Crystal record: Y3Lu3Ru4In2 (I4/mmm)

This crystal was derived from Y3Ru2In (P4/mmm) by replacing 50% of the Y by Lu in an ordered pattern.

How was it computed?
r2SCAN: meta-GGA DFT, gave the structure
HSE06: hybrid DFT, relaxed for itself
PBEsol: plane-wave DFT, relaxed for itself

Computing times, on virtual CPUs of a shared AMD EPYC server
Method | k-points | One run
r2SCAN | 7×7×7 | 95 s on 1 CPU
PBEsol | 7×7×7 | 65 s on 1 CPU
r2SCAN+SOC | 7×7×7 | 67 s on 4 CPUs
HSE06 | 7×7×7 | 45 s on 16 CPUs
HISS | 7×7×7 | 59 s on 16 CPUs
One run is the wall time to compute the 12-atom cell from scratch, at fixed geometry with those k-points, plus any analysis of its bands, orbitals and charges, which differs between methods.

HSE06 tends to make a metal's bands too wide and its moments too large, so a GGA is often nearer to measurement. The density of states is a broadened average over interpolated bands, and can be 20% or more from the value at the Fermi level itself.

What does the calculation predict?
Property | Method and value
Formation energy (eV/atom) | r2SCAN gives −0.519, HSE06 gives −0.582, PBEsol gives −0.428
Volume per atom (Å³) | r2SCAN gives 21.18, HSE06 gives 21.25, PBEsol gives 20.57
Bulk modulus (GPa) | PBEsol gives 98
Density of states within 0.4 eV of E_F (states/eV per atom) | r2SCAN gives 0.47, HSE06 gives 0.39, PBEsol gives 0.53
Shear modulus (GPa) | PBEsol gives 46
Debye temperature from elasticity (K) | PBEsol gives 267

It has no band gap in r2SCAN. It has none in HSE06 or HISS either.

What is known of its stability?
At 0 K, r2SCAN finds no imaginary vibration at the zone centre. Its r2SCAN energy of mixing from Y3Ru2In and Lu3Ru2In in the P4/mmm structure is +6 meV/atom.

Where are the atoms?
The crystal is tetragonal (I4/mmm). Its primitive cell in fractional coordinates:
a, b, c = 4.835, 4.835, 11.397 Å; α, β, γ = 102.25°, 77.75°, 90°
Y 0 0 0
Y 0.3493 0.6507 0.3013
Y 0.6507 0.3493 0.6987
Lu 0.5 0.5 0
Lu 0.8513 0.1487 0.2974
Lu 0.1487 0.8513 0.7026
Ru 0.9216 0.5784 0.1568
Ru 0.4216 0.0784 0.1568
Ru 0.5784 0.9216 0.8432
Ru 0.0784 0.4216 0.8432
In 0.75 0.75 0.5
In 0.25 0.25 0.5